Relaxed structures: MoSeTe

In MoSeTe, one Se atom in 8 (site 2 of 2) was replaced by S, As or Bi. All runs used one cell of 24 atoms, in which the atoms and the lattice relaxed.

S substituting for Se (site 2 of 2) in MoSeTe (Imm2), 1 in 8, relaxed in r2SCAN+rVV10:
24
Lattice="-3.4131 -0.0203 -5.8902 -3.4131 0.0194 5.8902 -1.7048 13.7788 -2.8966" pbc="T T T"
Mo -5.118 13.745 -6.633
Mo -5.119 6.877 -5.02
Se -5.118 12.114 -4.709
Te -3.408 8.759 -4.058
Se -3.413 5.286 -4.028
Mo -6.848 13.759 -3.806
Mo -3.388 13.759 -3.806
Mo -6.826 6.896 -2.079
Mo -3.412 6.897 -2.079
Se -3.413 1.61 -1.823
Te -6.823 11.936 -1.778
Te -3.413 11.936 -1.778
Te -5.118 5.023 -1.1
Te -1.706 5.026 -1.097
Se -5.119 8.487 -1.093
Se -1.706 8.489 -1.093
Mo -5.118 13.764 -0.715
Mo -5.119 6.892 0.868
Te -5.117 1.803 1.11
Te -1.71 1.803 1.11
S -5.118 12.292 1.183
Te -3.417 8.778 1.833
Se -3.411 5.306 1.862
Se -3.413 1.675 4.064

S substituting for Se (site 2 of 2) in MoSeTe (Imm2), 1 in 8, relaxed in rVV10:
24
Lattice="-3.4682 -0.0221 -5.9788 -3.4682 0.022 5.9788 -1.7338 13.7885 -2.9352" pbc="T T T"
Mo -5.202 13.751 -6.725
Mo -5.202 6.881 -5.096
Se -5.202 12.094 -4.77
Se -3.469 5.262 -4.089
Te -3.463 8.796 -4.123
Mo -6.962 13.767 -3.855
Mo -3.442 13.766 -3.855
Mo -6.936 6.904 -2.112
Mo -3.468 6.905 -2.112
Se -3.468 1.636 -1.847
Te -6.935 11.914 -1.794
Te -3.469 11.914 -1.794
Te -5.201 4.998 -1.12
Te -1.735 5.001 -1.116
Se -5.202 8.522 -1.111
Se -1.734 8.523 -1.11
Mo -5.202 13.772 -0.715
Mo -5.202 6.897 0.88
Te -5.199 1.832 1.132
Te -1.738 1.832 1.131
S -5.202 12.284 1.21
Se -3.467 5.285 1.89
Te -3.473 8.818 1.856
Se -3.468 1.706 4.128

As substituting for Se (site 2 of 2) in MoSeTe (Imm2), 1 in 8, relaxed in r2SCAN+rVV10:
24
Lattice="-3.4335 -0.0174 -5.9268 -3.4336 0.0193 5.9269 -1.7203 13.5273 -2.9177" pbc="T T T"
Mo -5.154 13.45 -6.673
Mo -5.152 6.807 -5.05
Se -5.154 11.849 -4.734
Se -3.438 5.219 -4.051
Te -3.426 8.674 -4.083
Mo -6.877 13.471 -3.831
Mo -3.431 13.469 -3.831
Mo -6.868 6.823 -2.091
Mo -3.436 6.823 -2.091
Se -3.433 1.584 -1.855
Te -6.868 11.673 -1.799
Te -3.44 11.671 -1.799
Te -5.152 4.95 -1.106
Te -1.719 4.953 -1.103
Se -5.152 8.396 -1.096
Se -1.718 8.395 -1.1
Mo -5.154 13.474 -0.739
Mo -5.152 6.817 0.877
Te -5.157 1.764 1.121
Te -1.709 1.763 1.121
As -5.154 11.868 1.19
Te -3.443 8.692 1.844
Se -3.434 5.236 1.875
Se -3.433 1.601 4.087

As substituting for Se (site 2 of 2) in MoSeTe (Imm2), 1 in 8, relaxed in rVV10:
24
Lattice="-3.4895 -0.0262 -6.0189 -3.4896 0.026 6.0189 -1.7444 13.5842 -2.9455" pbc="T T T"
Mo -5.234 13.517 -6.75
Mo -5.234 6.813 -5.13
Se -5.234 11.892 -4.778
Te -3.481 8.714 -4.152
Se -3.491 5.2 -4.114
Mo -6.984 13.541 -3.861
Mo -3.484 13.541 -3.861
Mo -6.978 6.833 -2.125
Mo -3.491 6.834 -2.125
Se -3.489 1.624 -1.876
Te -6.976 11.715 -1.795
Te -3.492 11.714 -1.795
Te -5.234 4.931 -1.123
Te -1.745 4.934 -1.121
Se -5.234 8.435 -1.118
Se -1.744 8.435 -1.121
Mo -5.234 13.549 -0.725
Mo -5.234 6.831 0.889
Te -5.241 1.811 1.148
Te -1.738 1.811 1.148
As -5.234 11.917 1.239
Se -3.487 5.225 1.904
Te -3.498 8.739 1.867
Se -3.49 1.647 4.159

Bi substituting for Se (site 2 of 2) in MoSeTe (Imm2), 1 in 8, spin-polarized, relaxed in r2SCAN+rVV10:
24
Lattice="-3.4295 0.0591 -5.9164 -3.4295 -0.0609 5.9164 -1.7111 14.0341 -3.1086" pbc="T T T"
Mo -5.143 7.003 -5.076
Se -5.14 12.483 -5.027
Se -3.425 5.417 -4.093
Te -3.44 8.863 -4.069
Mo -3.429 0.106 -3.813
Mo -6.859 6.987 -2.108
Mo -3.426 6.988 -2.107
Te -6.861 12.281 -2.071
Te -3.419 12.282 -2.072
Se -3.43 1.733 -1.885
Te -1.712 5.103 -1.157
Te -5.143 5.11 -1.149
Se -5.143 8.569 -1.106
Se -1.713 8.572 -1.103
Mo -5.146 0.093 -0.988
Mo -1.713 0.095 -0.989
Mo -5.142 6.957 0.846
Bi -5.14 11.963 0.87
Te -5.148 1.886 1.061
Te -1.712 1.887 1.061
Se -3.43 5.355 1.823
Te -3.416 8.804 1.847
Mo -3.43 0.072 2.1
Se -3.43 1.652 4.034

Bi substituting for Se (site 2 of 2) in MoSeTe (Imm2), 1 in 8, spin-polarized, relaxed in rVV10:
24
Lattice="-3.4835 0.0636 -6.0109 -3.4837 -0.0635 6.0109 -1.742 14.0538 -3.1665" pbc="T T T"
Mo -5.225 7.012 -5.174
Se -5.226 12.483 -5.105
Se -3.48 5.401 -4.173
Te -3.498 8.905 -4.148
Mo -3.484 0.11 -3.871
Mo -6.969 6.999 -2.155
Mo -3.481 6.998 -2.154
Te -6.974 12.268 -2.102
Te -3.478 12.268 -2.103
Se -3.484 1.761 -1.903
Te -5.226 5.087 -1.184
Te -1.741 5.078 -1.193
Se -5.225 8.607 -1.136
Se -1.742 8.611 -1.134
Mo -5.23 0.098 -0.984
Mo -1.738 0.099 -0.984
Mo -5.225 6.966 0.845
Bi -5.226 11.947 0.88
Te -5.229 1.925 1.091
Te -1.739 1.926 1.091
Se -3.486 5.336 1.838
Te -3.469 8.842 1.862
Mo -3.484 0.075 2.134
Se -3.484 1.673 4.109
